Crystal record: Mg6ZnO7 (I4/mmm)

The starting structure is that of MgO (Fm-3m), with 1/7 of the Mg replaced by Zn in one ordered arrangement.

How was it computed?
r2SCAN: meta-GGA DFT (VASP), gave the structure
HSE06: hybrid DFT (VASP), at the r2SCAN geometry

Computing times, on virtual CPUs of a shared Intel Xeon server
Method | k-points | One run
r2SCAN (VASP) | 11×11×11 | 4.4 min on 12 CPUs
v2-sregTM (VASP) | 11×11×11 | 5.8 min on 4 CPUs
r2SCAN+rVV10 (VASP) | 11×11×11 | 18 min on 4 CPUs
HSE06 (VASP) | 10×10×10 | 2.9 h on 16 CPUs
HSE06+BSE (VASP) | 7×7×7 | 39 min on 16 CPUs
One run is the wall time to compute the 14-atom cell from scratch, at fixed geometry with those k-points, plus any analysis of its bands, orbitals and charges, which differs between methods. HSE06 (VASP) takes its exact exchange from every second k-point along each axis. The time of a method with +BSE in its name includes its semilocal bands and screening, but not the run whose gap it borrows.

Where are the atoms?
The crystal is tetragonal (I4/mmm). Its primitive cell in extended XYZ format, in Å:
14
Lattice="0 -2.9758 0 -2.9758 0 0 1.4879 -1.4879 -14.7283" pbc="T T T"
O 0 -2.976 -10.508
O -1.488 -1.488 -12.591
O -1.488 -1.488 0
O 0 -2.976 -2.138
O -1.488 -1.488 -4.22
O 0 -2.976 -6.317
O -1.488 -1.488 -8.411
Mg 0 -2.976 -8.412
Mg -1.488 -1.488 -10.503
Mg 0 -2.976 -12.618
Mg -1.488 -1.488 -2.111
Mg 0 -2.976 -4.225
Mg -1.488 -1.488 -6.316
Zn 0 0 0

What does the calculation predict?
Band gap (eV): r2SCAN gives 3.60, HSE06 gives 4.75
Formation energy (eV/atom): r2SCAN gives −2.829
Volume per atom (Å³): r2SCAN gives 9.32

In r2SCAN the gap is indirect; the valence edge is mainly O p and Zn d; the conduction edge is mainly Zn s and O s. Excitons were added by the Bethe-Salpeter equation (HSE06+BSE, in VASP), on r2SCAN bands moved rigidly to the gap of HSE06. In tests, such excitons' binding energies lay 10 to 90% above those of published calculations. The ions are held still. In a polar crystal their screening weakens the real binding, at times severalfold if it is well under 1 eV. The equation's k-mesh and limited bands can put its refractive index 5% off, or 10% near the absorption edge. HSE06's gap is often 1 to 3 eV too narrow in a wide-gap crystal, and about 1 eV in a thin film, which puts the excitons too low by as much, and an index up to 15% too high. In HSE06+BSE, the lowest direct exciton's binding energy is 0.63 eV, the lowest bright exciton's energy is 5.10 eV and the mean refractive index at 589 nm is 1.79. The binding energy counts from the smallest direct gap, and that exciton is bright.

What is known of its stability?
At 0 K, PBEsol in the program VASP finds no imaginary vibration at the zone centre.